Relaxed structures: NbC

Hydrostatic pressure was applied to NbC. The atoms and the lattice relaxed at each pressure.

NbC (Fm-3m), at 2.5 GPa, relaxed in PBEsol (VASP):
{"group": "Fm-3m", "cell": {"a": 4.437}, "sites": [["C", "4b", 0, 0, 0.5], ["Nb", "4a", 0, 0, 0]]}

NbC (Fm-3m), at 5 GPa, relaxed in PBEsol (VASP):
{"group": "Fm-3m", "cell": {"a": 4.426}, "sites": [["C", "4b", 0, 0, 0.5], ["Nb", "4a", 0, 0, 0]]}

NbC (Fm-3m), at 7.5 GPa, relaxed in PBEsol (VASP):
{"group": "Fm-3m", "cell": {"a": 4.415}, "sites": [["C", "4b", 0, 0, 0.5], ["Nb", "4a", 0, 0, 0]]}

NbC (Fm-3m), at 7.5 GPa, relaxed in PBE (Quantum ESPRESSO):
{"group": "Fm-3m", "cell": {"a": 4.447}, "sites": [["C", "4b", 0, 0, 0.5], ["Nb", "4a", 0, 0, 0]]}
